Computed properties of Ca6IrO (P-31m)

Ca6IrO was built from Ba6IrO (P-31m) by replacing Ba by Ca.

How was it computed?
The geometry is from r2SCAN (500 eV cutoff) under symmetry constraints. Values from the hybrid HSE06, PBEsol and the machine-learned potential SevenNet-l3i5 follow a separate relaxation.

Computing times, on virtual CPUs of a shared AMD EPYC server
Method | k-points | One run
r2SCAN | 6×6×5 | 64 s on 1 CPU
PBEsol | 6×6×5 | 40 s on 1 CPU
r2SCAN+rVV10 | 6×6×5 | 34 s on 4 CPUs
HSE06 | 5×5×4 | 35 s on 4 CPUs
SevenNet-l3i5 | n/a | under 1 s on 1 CPU
One run is the wall time to compute the 8-atom cell from scratch, at fixed geometry with those k-points, plus any analysis of its bands, orbitals and charges, which differs between methods.

HSE06 tends to make a metal's bands too wide and its moments too large, so a GGA is often nearer to measurement. The density of states is a broadened average over interpolated bands, and can be 20% or more from the value at the Fermi level itself. A review of the runs doubts the density of states, as the average over energy may be far from the value at the Fermi level itself, and can even change the other way.

Where are the atoms?
data_Ca6IrO
_symmetry_space_group_name_H-M 'P-31m'
_symmetry_Int_Tables_number 162
_cell_length_a 6.631
_cell_length_b 6.631
_cell_length_c 6.718
_cell_angle_alpha 90
_cell_angle_beta 90
_cell_angle_gamma 120
loop_
_atom_site_label
_atom_site_fract_x
_atom_site_fract_y
_atom_site_fract_z
O1 0 0 0.5
Ca1 0 0.2999 0.274
Ir1 0 0 0

What does the calculation predict?
Property | r2SCAN | HSE06 | PBEsol | SevenNet-l3i5
Formation energy (eV/atom) | −0.750 | −0.660 | −0.682 | −0.716
Volume per atom (Å³) | 31.97 | 32.43 | 30.77 | 32.96
Bulk modulus (GPa) | 24 | 23 | 24 | 32
Density of states at E_F (states/eV per atom) | 0.61 | 0.55 | 0.64 | n/a
Shear modulus (GPa) | 9 | 8 | 9 | 10
Debye temperature from elasticity (K) | 183 | 178 | 179 | 195
Highest phonon at Γ (cm⁻¹) | n/a | 251 | 253 | 302

It has no band gap in r2SCAN. It has none in HSE06 either.

What is known of its stability?
At 0 K, PBEsol finds no imaginary vibration at the zone centre.